Crystal record: AlTiTa (P4/nmm)

AlTiTa was built from MgTiTa (P4/nmm) by replacing Mg by Al.

We optimised the atoms and lattice with plane-wave r2SCAN in our DFT code, keeping the symmetry. For comparison we relaxed it with PBEsol (our DFT code).

Computing times, on virtual CPUs of a shared AMD EPYC server
Method | k-points | One run
r2SCAN (our DFT code) | 11×11×4 | 38 s on 1 CPU
PBEsol (our DFT code) | 11×11×4 | 27 s on 1 CPU
TPSS (VASP) | 11×11×4 | not given
HSE06 (our DFT code) | 9×9×3 | 97 s on 2 CPUs
HSE12s (our DFT code) | 9×9×3 | 95 s on 2 CPUs
PBEsol+DMFT (w2dynamics) | 12×12×4 | not given
One run is the wall time to compute the 6-atom cell from scratch, at fixed geometry with those k-points, plus any analysis of its bands, orbitals and charges, which differs between methods. DMFT's k-points and times are for primitive cells, which can have fewer atoms, and one run covers its bands and all the iterations of its loop.

The plasma energy is the unscreened one, from the bands' slopes on the Fermi surface, which was sampled on a fine grid of its own, and not on the k-mesh. It is not the plasmon's energy, which is shifted by transitions between bands. Among metals that have been measured, Drude fits to optical data mostly come within 10% of such values for simple and noble metals. They are up to about 40% lower for transition metals and their compounds, and lower still for strongly correlated ones. The mean over directions is a root mean square, and can be far from the value in any one direction: here the values in the basal plane and along c differ by a factor of up to 2.6. Spin-orbit coupling can matter with Ta: in tests on metals with 5d elements, it lowered the plasma energy by 5% typically and 17% at most. The product ρλ of resistivity and mean free path follows from the Fermi surface alone, which was sampled on a fine grid of its own, and not on the k-mesh. It assumes one mean free path λ for all electrons, and gives neither ρ nor λ by itself. The smaller it is, the less resistivity a thin film's or wire's surfaces add. As a guide to real films it is rough: among metals that have been measured, fits to resistivity against thickness match it for some, and are larger for most, at times tenfold. The mean over directions is a harmonic one, and can be far from the value in any one direction: here the values in the basal plane and along c differ by a factor of up to 6.7. Spin-orbit coupling can matter with Ta: in tests on W and Pt, it raised ρλ by 10 to 25%.

{"space_group": "P4/nmm (No. 129, origin choice 1)", "abc_angstrom": [3.324, 3.324, 9.249], "angles": [90, 90, 90], "sites": [["Al", "2c", 0.5, 0, 0.0784], ["Ti", "2c", 0, 0.5, 0.2523], ["Ta", "2c", 0.5, 0, 0.4139]]}

Property | r2SCAN | PBEsol
Formation energy (eV/atom) | −0.133 | −0.123
Volume per atom (Å³) | 17.03 | 16.72
Drude plasma energy (mean over directions), in eV | 4.73 | 4.58
Resistivity times mean free path, ρλ (mean over directions), in 10⁻¹⁶ Ω m² | 9.3 | 9.2

It has no band gap in r2SCAN, and the states at the Fermi level are mainly Ti d and Ta d. It has none in HSE06 or HSE12s either. Dynamical mean-field theory (PBEsol+DMFT in w2dynamics; U = 3.7 eV and J = 0.57 eV on Ti d) describes the paramagnet at 600 K. Such results depend on U and J. The paramagnet is a Fermi liquid. It has a mass enhancement of 1.1 and no large unscreened d moment.

At 0 K, PBEsol finds an imaginary vibration in a supercell of 192 atoms, which may only come from too few k-points, though PBEsol in the program VASP finds no imaginary vibration at the zone centre.